Relaxed structures: Ta2O5

Biaxial strain was applied to Ta2O5 in the (001) plane. Positive strain is tensile. The atoms and the rest of the lattice relaxed, so that the only stress is the imposed one.

Ta2O5 (Pmmn), +0.75% biaxial strain in the (001) plane, relaxed in PBEsol (VASP):
{"group": "Pmmn", "origin": 2, "cell": {"a": 3.874, "b": 13.112, "c": 3.862}, "sites": [["O", "2a", 0.25, 0.25, 0], ["O", "4e", 0.25, 0.1004, 0.5], ["O", "4e", 0.25, 0.5647, 0], ["Ta", "4e", 0.25, 0.1039, 0.9998]]}

Ta2O5 (Pmmn), +1.5% biaxial strain in the (001) plane, relaxed in PBEsol (VASP):
{"group": "Cmmm", "cell": {"a": 3.903, "b": 13.21, "c": 3.859}, "sites": [["O", "2a", 0, 0, 0], ["O", "4i", 0, 0.3147, 0], ["O", "4j", 0, 0.1497, 0.5], ["Ta", "4i", 0, 0.146, 0]]}

Ta2O5 (Pmmn), +2.25% biaxial strain in the (001) plane, relaxed in PBEsol (VASP):
{"group": "Pmmn", "origin": 2, "cell": {"a": 3.932, "b": 13.307, "c": 3.856}, "sites": [["O", "2a", 0.25, 0.25, 0.9999], ["O", "4e", 0.25, 0.1002, 0.4999], ["O", "4e", 0.25, 0.5646, 0], ["Ta", "4e", 0.25, 0.1041, 0.9997]]}

Ta2O5 (Pmmn), +2.25% biaxial strain in the (001) plane, other dimensions held, relaxed in PBEsol (VASP):
{"group": "Pmmn", "origin": 2, "cell": {"a": 3.932, "b": 13.307, "c": 3.867}, "sites": [["O", "2a", 0.25, 0.25, 0.0001], ["O", "4e", 0.25, 0.1006, 0.5001], ["O", "4e", 0.25, 0.5645, 0], ["Ta", "4e", 0.25, 0.1041, 0.0001]]}
